Computed properties of VBrCl (Cm)

The starting structure is that of VCl2 (P-3m1), with half of the Cl replaced by Br in one ordered arrangement.

Structure relaxed by PBE+D3(BJ) in a DFT program. Also run on that structure: the hybrid HSE06.

Computing times, on virtual CPUs of a shared Intel Xeon (Granite Rapids) server
Method | k-points | One run
PBE+D3(BJ) | 8×5×8 | 3.7 min on 2 CPUs
HSE06 | 4×3×4 | 4.2 min on 2 CPUs
One run is the wall time to compute the 6-atom cell from scratch, at fixed geometry with those k-points, plus any analysis of its bands, orbitals and charges, which differs between methods.

The HSE06 k-mesh misses a band edge, which was reached by a step of 0.10 eV along the PBE+D3(BJ) bands. The formation energy's elemental references include the Br2 molecule. Bulk VBrCl was computed with one antiparallel order, which can lower its symmetry. At its relaxed geometry under PBE+D3(BJ), the parallel order ends about 145 meV per magnetic atom higher, and no other order was tried. A review of the runs doubts the band gap from PBE+D3(BJ) and HSE06, as the k-points may have missed a band edge, or a crossing of bands.

data_VBrCl
_symmetry_space_group_name_H-M 'Cm'
_symmetry_Int_Tables_number 8
_cell_length_a 6.047
_cell_length_b 3.676
_cell_length_c 6.009
_cell_angle_alpha 90
_cell_angle_beta 91.8
_cell_angle_gamma 90
loop_
_atom_site_label
_atom_site_fract_x
_atom_site_fract_y
_atom_site_fract_z
Cl1 0.0006 0 0.7624
V1 0.666 0 0.9893
Br1 0.3334 0 0.2482

V has 3 Br at 2.58 to 2.59 and 3 Cl at 2.47 to 2.48 Å.

Property | Method and value
Band gap (eV) | PBE+D3(BJ) gives 1.24, HSE06 gives 3.98
Formation energy (eV/atom) | PBE+D3(BJ) gives −1.118
Volume per atom (Å³) | PBE+D3(BJ) gives 22.25
Harmonic-mean hole mass (m_e) | PBE+D3(BJ) gives 2.51

In PBE+D3(BJ) the gap is nearly direct; the valence edge is mainly V d; the conduction edge is mainly V d.

The machine-learned potential MACE-MPA-0+D3(BJ) relaxes the crystal into a higher symmetry, or very nearly so.